Relaxed structures: In2Ga3Sb5

One point defect at a time was put into In2Ga3Sb5: Sb vacancy (site 1 of 5); Ga interstitial. The perfect cell has 30 atoms. Its lattice was held, and the atoms relaxed.

In2Ga3Sb5 (Cm), relaxed in r2SCAN (VASP):
{"group": "Cm", "cell": {"a": 7.72, "b": 4.457, "c": 18.433, "beta": 98.03}, "sites": [["Ga", "2a", 0.1006, 0.5, 0.8], ["Ga", "2a", 0.2024, 0, 0.6081], ["Ga", "2a", 0.4975, 0.5, 0.9918], ["In", "2a", 0.3022, 0.5, 0.407], ["In", "2a", 0.3979, 0, 0.1948], ["Sb", "2a", 0.0454, 0, 0.1372], ["Sb", "2a", 0.1489, 0.5, 0.9459], ["Sb", "2a", 0.2518, 0, 0.7539], ["Sb", "2a", 0.3537, 0.5, 0.5621], ["Sb", "2a", 0.4496, 0, 0.3492]]}

In2Ga3Sb5 (started in Cm), relaxed in PBEsol (VASP) (doubtful: it relaxed to a cell whose proportions differ from the given one's by over 8%):
{"group": "R3m", "cell": {"a": 4.44, "c": 54.454}, "sites": [["Ga", "3a", 0, 0, 0.2027], ["Ga", "3a", 0, 0, 0.5999], ["Ga", "3a", 0, 0, 0.9971], ["In", "3a", 0, 0, 0.3983], ["In", "3a", 0, 0, 0.8025], ["Sb", "3a", 0, 0, 0.0457], ["Sb", "3a", 0, 0, 0.2514], ["Sb", "3a", 0, 0, 0.4498], ["Sb", "3a", 0, 0, 0.6486], ["Sb", "3a", 0, 0, 0.8542]]}

A neutral Sb vacancy (site 1 of 5) in In2Ga3Sb5 (Cm), 30-atom cell, relaxed in r2SCAN (VASP):
29
Lattice="0 7.7203 0 6.686 -3.8602 0 -2.2287 -1.2867 -18.2525" pbc="T T T"
Ga 4.469 -4.767 -17.723
Ga 2.563 -1.466 -17.723
Sb 2.335 1.258 -17.231
Sb 0.029 5.253 -17.231
Ga 4.186 -2.73 -15.204
Ga 2.067 1.215 -14.595
Ga -0.143 5.043 -14.595
Sb 4.305 -0.171 -13.918
Sb -0.225 -0.046 -13.918
Sb 2.114 3.794 -13.835
Ga 4.38 -0.099 -11.213
Ga -0.124 -0.017 -11.213
Ga 2.193 3.839 -11.151
Sb 2.131 -1.307 -10.313
Sb -0.049 2.545 -10.302
Sb 4.39 2.499 -10.313
In 2.19 -1.273 -7.447
In 4.45 2.533 -7.447
In 0.02 2.585 -7.428
Sb 4.455 -2.575 -6.415
Sb 2.233 1.273 -6.295
Sb -0.01 5.158 -6.295
In 4.635 -2.471 -3.577
In 2.327 1.234 -3.419
In 0.003 5.258 -3.419
Sb 2.333 3.921 -2.6
Sb 4.586 -0.005 -2.24
Sb 0.06 0.114 -2.24
Ga 2.728 4.148 -0.037

A neutral Sb vacancy (site 1 of 5) in In2Ga3Sb5 (Cm), 30-atom cell, relaxed in PBEsol (VASP) (doubtful: it relaxed to a cell whose proportions differ from the given one's by over 8%):
29
Lattice="0 7.6898 0 6.6596 -3.8449 0 -2.2199 -1.2816 -18.1512" pbc="T T T"
Ga 4.445 -4.669 -17.539
Ga 2.619 -1.506 -17.539
Sb 0.037 -2.425 -17.153
Sb 2.358 1.244 -17.153
Ga 4.133 -2.741 -15.233
Ga 2.031 1.19 -14.525
Ga -0.174 5.008 -14.525
Sb 4.263 -0.207 -13.871
Sb -0.267 -0.05 -13.871
Sb 2.095 3.773 -13.792
Ga 4.361 -0.108 -11.173
Ga -0.133 -0.014 -11.173
Ga 2.189 3.827 -11.114
Sb 2.114 -1.301 -10.268
Sb -0.044 2.538 -10.257
Sb 4.37 2.482 -10.268
In 2.176 -1.268 -7.413
In 4.429 2.518 -7.413
In 0.029 2.58 -7.392
Sb 4.441 -2.563 -6.379
Sb 2.225 1.263 -6.24
Sb -0.013 5.14 -6.24
In 4.648 -2.443 -3.551
In 2.324 1.219 -3.372
In -0.002 5.248 -3.372
Sb 2.341 3.915 -2.603
Sb 4.578 -0.007 -2.163
Sb 0.064 0.123 -2.163
Ga 2.739 4.145 -0.037

A neutral Ga interstitial in In2Ga3Sb5 (Cm), 30-atom cell, relaxed in r2SCAN (VASP):
31
Lattice="0 7.7203 0 6.686 -3.8602 0 -2.2287 -1.2867 -18.2525" pbc="T T T"
Ga 2.289 -1.32 -18.088
Ga 0.084 2.539 -18.085
Ga -2.155 6.378 -18.088
Sb 4.53 -2.615 -17.331
Sb 2.303 1.246 -17.264
Sb 0.074 5.107 -17.264
Ga 4.529 -2.615 -14.697
Ga 2.299 1.245 -14.615
Ga 0.071 5.104 -14.615
Sb 0.102 -0.058 -13.775
Sb 4.53 -0.007 -13.775
Sb 2.272 3.802 -13.776
Ga 4.534 -2.612 -11.958
Ga 0.127 -0.074 -11.061
Ga 4.529 0.022 -11.061
Ga 2.248 3.788 -11.062
Sb 2.312 -1.332 -10.172
Sb 0.066 2.528 -10.177
Sb 4.531 2.544 -10.172
In 2.304 -1.332 -7.339
In 0.063 2.527 -7.346
In 4.528 2.536 -7.339
Sb 4.528 -2.616 -6.303
Sb 2.297 1.246 -6.322
Sb 0.071 5.102 -6.322
In 4.533 -2.613 -3.494
In 2.294 1.248 -3.509
In 0.071 5.099 -3.509
Sb 0.074 -0.05 -2.478
Sb 4.523 -0.036 -2.478
Sb 2.303 3.82 -2.476

A neutral Ga interstitial in In2Ga3Sb5 (Cm), 30-atom cell, relaxed in PBEsol (VASP) (doubtful: it relaxed to a cell whose proportions differ from the given one's by over 8%):
31
Lattice="0 7.6898 0 6.6596 -3.8449 0 -2.2199 -1.2816 -18.1512" pbc="T T T"
Ga 2.278 -1.31 -17.986
Ga 0.087 2.531 -17.984
Ga -2.144 6.349 -17.986
Sb 4.513 -2.604 -17.255
Sb 2.295 1.243 -17.165
Sb 0.076 5.087 -17.165
Ga 4.511 -2.605 -14.632
Ga 2.289 1.24 -14.524
Ga 0.07 5.083 -14.524
Sb 0.092 -0.053 -13.694
Sb 4.511 -0.018 -13.694
Sb 2.272 3.792 -13.696
Ga 4.513 -2.603 -11.892
Ga 0.136 -0.08 -10.993
Ga 4.51 0.034 -10.993
Ga 2.227 3.767 -10.994
Sb 2.314 -1.335 -10.114
Sb 0.052 2.51 -10.12
Sb 4.512 2.548 -10.114
In 2.296 -1.328 -7.298
In 0.061 2.516 -7.306
In 4.51 2.528 -7.298
Sb 4.511 -2.605 -6.266
Sb 2.287 1.241 -6.291
Sb 0.07 5.081 -6.291
In 4.516 -2.602 -3.475
In 2.285 1.244 -3.495
In 0.071 5.078 -3.495
Sb 0.075 -0.051 -2.468
Sb 4.505 -0.034 -2.468
Sb 2.294 3.805 -2.467
